Relaxed structures: RuIrO4

In RuIrO4, a fraction x of the Ru atoms was replaced by V. Every composition used one cell of 12 atoms with 2 of these sites, and the atoms and the lattice relaxed.

RuIrO4 (Cmmm), relaxed in HSE12s:
{"group": "Cmmm", "cell": {"a": 6.254, "b": 6.306, "c": 3.098}, "sites": [["Ir", "2c", 0, 0.5, 0.5], ["O", "4g", 0.1967, 0.5, 0], ["O", "4j", 0, 0.1926, 0.5], ["Ru", "2a", 0, 0, 0]]}

VRuIr2O8 (Immm), spin-polarized, relaxed in PBEsol (doubtful):
{"group": "Immm", "cell": {"a": 6.122, "b": 6.33, "c": 6.356}, "sites": [["Ir", "4f", 0.2495, 0, 0.5], ["O", "4g", 0, 0.3022, 0], ["O", "4h", 0, 0.1968, 0.5], ["O", "8m", 0.2404, 0, 0.1924], ["Ru", "2b", 0, 0.5, 0.5], ["V", "2a", 0, 0, 0]]}

VRuIr2O8 (Immm), spin-polarized, relaxed in HSE06:
{"group": "Immm", "cell": {"a": 6.166, "b": 6.325, "c": 6.342}, "sites": [["Ir", "4f", 0.2495, 0.5, 0], ["O", "4g", 0, 0.3027, 0], ["O", "4h", 0, 0.1948, 0.5], ["O", "8m", 0.2461, 0, 0.1921], ["Ru", "2b", 0, 0.5, 0.5], ["V", "2a", 0, 0, 0]]}

VIrO4 (Cmmm), spin-polarized, relaxed in PBEsol:
{"group": "Cmmm", "cell": {"a": 6.356, "b": 6.365, "c": 3.001}, "sites": [["Ir", "2c", 0, 0.5, 0.5], ["O", "4g", 0.2016, 0.5, 0], ["O", "4j", 0, 0.1919, 0.5], ["V", "2a", 0, 0, 0]]}
